Relaxed structures: SnTeS4

Sheets with different numbers of (100) layers were taken from layered SnTeS4, stacked as in the bulk. Indices refer to the conventional cell of the ordered crystal (C2/m). Each sheet stands free in vacuum, and its atoms and in-plane lattice relaxed.

SnTeS4 (C2/m), relaxed in HSE06+D3 (VASP):
{"group": "C2/m", "cell": {"a": 12.434, "b": 3.705, "c": 6.445, "beta": 99.87}, "sites": [["S", "4i", 0.1195, 0.5, 0.8828], ["S", "4i", 0.1225, 0, 0.3632], ["Sn", "2a", 0, 0, 0], ["Te", "2d", 0, 0.5, 0.5]]}

SnTeS4 (C2/m), relaxed in rVV10 (our DFT code):
{"group": "C2/m", "cell": {"a": 11.968, "b": 3.802, "c": 6.606, "beta": 100.42}, "sites": [["S", "4i", 0.1284, 0.5, 0.8859], ["S", "4i", 0.1316, 0, 0.3653], ["Sn", "2a", 0, 0, 0], ["Te", "2d", 0, 0.5, 0.5]]}

SnTeS4 (C2/m), relaxed in r2SCAN+D3(BJ) (our DFT code):
{"group": "C2/m", "cell": {"a": 12.091, "b": 3.723, "c": 6.476, "beta": 100.19}, "sites": [["S", "4i", 0.1243, 0.5, 0.8852], ["S", "4i", 0.1277, 0, 0.3635], ["Sn", "2a", 0, 0, 0], ["Te", "2d", 0, 0.5, 0.5]]}

A sheet of SnTeS4 (C2/m), 1 layer, relaxed in HSE06+D3 (VASP):
6
Lattice="3.7047 0 0 0 6.4456 0 0 0 16.0981" pbc="T T F"
S 0 4.367 6.545
S 1.852 1.01 6.582
Sn 0 0 8.049
Te 1.852 3.223 8.049
S 1.852 5.436 9.516
S 0 2.079 9.553

A sheet of SnTeS4 (C2/m), 1 layer, relaxed in rVV10 (our DFT code):
6
Lattice="3.7894 0 0 0 6.5832 0 0 0 16.0981" pbc="T T F"
S 1.895 1.026 6.537
S 0 4.465 6.498
Sn 0 0 8.049
Te 1.895 3.292 8.049
S 0 2.118 9.6
S 1.895 5.557 9.562

A sheet of SnTeS4 (C2/m), 1 layer, relaxed in r2SCAN+D3(BJ) (our DFT code):
6
Lattice="3.721 0 0 0 6.4745 0 0 0 16.0981" pbc="T T F"
S 0 4.396 6.527
S 1.861 1.008 6.567
Sn 0 0 8.049
Te 1.861 3.237 8.049
S 1.861 5.466 9.531
S 0 2.079 9.571

A sheet of SnTeS4 (C2/m), 2 layers, relaxed in HSE06+D3 (VASP):
12
Lattice="3.7048 0 0 0 6.445 0 0 0 21.9909" pbc="T T F"
S 1.852 1.017 6.449
S 0 4.373 6.411
Sn 0 0.006 7.917
Te 1.852 3.228 7.914
S 0 2.086 9.416
S 1.852 5.442 9.381
S 1.852 3.305 12.575
S 0 6.394 12.61
Te 0 2.163 14.077
Sn 1.852 5.385 14.074
S 0 4.374 15.542
S 1.852 1.018 15.58

A sheet of SnTeS4 (C2/m), 2 layers, relaxed in rVV10 (our DFT code):
12
Lattice="3.7953 0 0 0 6.5926 0 0 0 21.9909" pbc="T T F"
S 1.898 1.032 6.531
S 0 4.476 6.49
Sn 0 0.004 8.043
Te 1.898 3.3 8.039
S 0 2.129 9.591
S 1.898 5.567 9.556
S 1.898 3.385 12.4
S 0 6.54 12.435
Sn 1.898 5.511 13.948
Te 0 2.215 13.952
S 1.898 1.038 15.501
S 0 4.482 15.46

A sheet of SnTeS4 (C2/m), 2 layers, relaxed in r2SCAN+D3(BJ) (our DFT code):
12
Lattice="3.7219 0 0 0 6.4754 0 0 0 21.9909" pbc="T T F"
S 1.861 1.015 6.532
S 0 4.402 6.491
Sn 0 0.006 8.013
Te 1.861 3.244 8.014
S 0 2.086 9.533
S 1.861 5.473 9.494
S 1.861 3.33 12.457
S 0 6.419 12.497
Te 0 2.173 13.977
Sn 1.861 5.41 13.978
S 1.861 1.015 15.499
S 0 4.401 15.459

A sheet of SnTeS4 (C2/m), 3 layers, relaxed in HSE06+D3 (VASP):
18
Lattice="3.7046 0 0 0 6.4445 0 0 0 27.8837" pbc="T T F"
S 1.852 1.019 6.315
S 0 4.375 6.278
Sn 0 0.008 7.783
Te 1.852 3.23 7.781
S 1.852 5.445 9.247
S 0 2.088 9.283
S 1.852 3.311 12.441
S 0 6.4 12.477
Te 0 2.168 13.942
Sn 1.852 5.391 13.942
S 1.852 1.026 15.443
S 0 4.381 15.407
S 0 2.249 18.601
S 1.852 5.337 18.636
Te 1.852 1.107 20.102
Sn 0 4.329 20.101
S 1.852 3.317 21.568
S 0 6.407 21.606

A sheet of SnTeS4 (C2/m), 3 layers, relaxed in rVV10 (our DFT code):
18
Lattice="3.7978 0 0 0 6.5973 0 0 0 27.8837" pbc="T T F"
S 1.899 1.037 6.537
S 0 4.484 6.497
Sn 0 0.008 8.048
Te 1.899 3.307 8.045
S 0 2.135 9.595
S 1.899 5.576 9.56
S 1.899 3.393 12.391
S 0 6.55 12.428
Te 0 2.22 13.942
Sn 1.899 5.519 13.942
S 1.899 1.047 15.492
S 0 4.488 15.455
S 0 2.305 18.288
S 1.899 5.461 18.323
Te 1.899 1.133 19.839
Sn 0 4.431 19.836
S 1.899 3.402 21.347
S 0 6.553 21.387

A sheet of SnTeS4 (C2/m), 3 layers, relaxed in r2SCAN+D3(BJ) (our DFT code):
18
Lattice="3.7221 0 0 0 6.4754 0 0 0 27.8837" pbc="T T F"
S 1.861 1.019 6.499
S 0 4.406 6.458
Sn 0 0.01 7.98
Te 1.861 3.247 7.98
S 0 2.09 9.499
S 1.861 5.477 9.46
S 1.861 3.336 12.422
S 0 6.426 12.462
Te 0 2.179 13.942
Sn 1.861 5.417 13.942
S 0 4.407 15.422
S 1.861 1.022 15.462
S 0 2.267 18.384
S 1.861 5.356 18.424
Te 1.861 1.11 19.904
Sn 0 4.348 19.904
S 1.861 3.338 21.385
S 0 6.427 21.426

A sheet of SnTeS4 (C2/m), 5 layers, relaxed in rVV10 (our DFT code):
30
Lattice="3.8007 0 0 0 6.604 0 0 0 39.6693" pbc="T T F"
S 0 4.49 6.54
S 1.9 1.04 6.58
Sn 0 0.01 8.09
Te 1.9 3.311 8.086
S 0 2.138 9.635
S 1.9 5.583 9.601
S 1.9 3.401 12.419
S 0 6.56 12.456
Te 0 2.226 13.966
Sn 1.9 5.528 13.968
S 1.9 1.053 15.515
S 0 4.496 15.479
S 0 2.316 18.287
S 1.9 5.476 18.323
Te 1.9 1.142 19.835
Sn 0 4.444 19.835
S 1.9 3.412 21.346
S 0 6.572 21.382
S 1.9 1.232 24.154
S 0 4.392 24.19
Te 0 0.058 25.704
Sn 1.9 3.36 25.701
S 0 2.328 27.213
S 1.9 5.488 27.251
S 0 0.146 30.034
S 1.9 3.305 30.069
Sn 0 2.275 31.579
Te 1.9 5.577 31.583
S 1.9 1.244 33.089
S 0 4.398 33.129
